Relaxed structures: Ga3Al2AsSb4

In Ga3Al2AsSb4, every As atom was replaced by N or P. Each began in the structure of Ga3Al2AsSb4, and the atoms and the lattice relaxed within its symmetry.

Ga3Al2PSb4 (Imm2), relaxed in PBEsol (VASP):
{"group": "Imm2", "cell": {"a": 4.244, "b": 4.249, "c": 29.914}, "sites": [["Al", "2a", 0, 0, 0.5911], ["Al", "2a", 0, 0, 0.8001], ["Ga", "2a", 0, 0, 0.0082], ["Ga", "2a", 0, 0, 0.1953], ["Ga", "2a", 0, 0, 0.4049], ["P", "2b", 0, 0.5, 0.0502], ["Sb", "2b", 0, 0.5, 0.2472], ["Sb", "2b", 0, 0.5, 0.4564], ["Sb", "2b", 0, 0.5, 0.6437], ["Sb", "2b", 0, 0.5, 0.8529]]}
